Relaxed structures: TiTaSe4

In TiTaSe4, a fraction x of the Ti atoms was replaced by Hf. Every composition used one cell of 12 atoms with 2 of these sites, and the atoms and the lattice relaxed.

TiTaSe4 (P-1), relaxed in r2SCAN+rVV10 (VASP):
{"group": "P-1", "cell": {"a": 3.521, "b": 6.111, "c": 7.124, "alpha": 115.3, "beta": 104.3, "gamma": 90.0}, "sites": [["Se", "2i", 0.1284, 0.7977, 0.2569], ["Se", "2i", 0.3738, 0.7093, 0.7475], ["Ta", "1e", 0.5, 0.5, 0], ["Ti", "1a", 0, 0, 0]]}

TiTaSe4 (P-1), relaxed in rev-vdW-DF2 (VASP):
{"group": "P-1", "cell": {"a": 3.495, "b": 6.061, "c": 7.075, "alpha": 115.29, "beta": 104.27, "gamma": 90.01}, "sites": [["Se", "2i", 0.1315, 0.8017, 0.2633], ["Se", "2i", 0.3707, 0.7069, 0.7411], ["Ta", "1e", 0.5, 0.5, 0], ["Ti", "1a", 0, 0, 0]]}

HfTiTa2Se8 (P-1), relaxed in rev-vdW-DF2 (VASP):
{"group": "P-1", "cell": {"a": 7.09, "b": 7.103, "c": 7.113, "alpha": 60.13, "beta": 75.57, "gamma": 60.07}, "sites": [["Hf", "1a", 0, 0, 0], ["Se", "2i", 0.1695, 0.7943, 0.7338], ["Se", "2i", 0.1722, 0.2994, 0.7383], ["Se", "2i", 0.3348, 0.2009, 0.2593], ["Se", "2i", 0.3408, 0.701, 0.261], ["Ta", "1c", 0, 0.5, 0], ["Ta", "1e", 0.5, 0.5, 0], ["Ti", "1d", 0.5, 0, 0]]}

HfTaSe4 (P-1), relaxed in r2SCAN+rVV10 (VASP):
{"group": "P-1", "cell": {"a": 3.606, "b": 6.273, "c": 7.209, "alpha": 115.53, "beta": 104.47, "gamma": 90.0}, "sites": [["Hf", "1a", 0, 0, 0], ["Se", "2i", 0.1276, 0.7883, 0.2554], ["Se", "2i", 0.3716, 0.6989, 0.7431], ["Ta", "1e", 0.5, 0.5, 0]]}

HfTaSe4 (P-1), relaxed in rev-vdW-DF2 (VASP):
{"group": "P-1", "cell": {"a": 3.588, "b": 6.237, "c": 7.157, "alpha": 115.6, "beta": 104.5, "gamma": 90.0}, "sites": [["Hf", "1a", 0, 0, 0], ["Se", "2i", 0.1308, 0.7914, 0.2618], ["Se", "2i", 0.3683, 0.6958, 0.7365], ["Ta", "1e", 0.5, 0.5, 0]]}
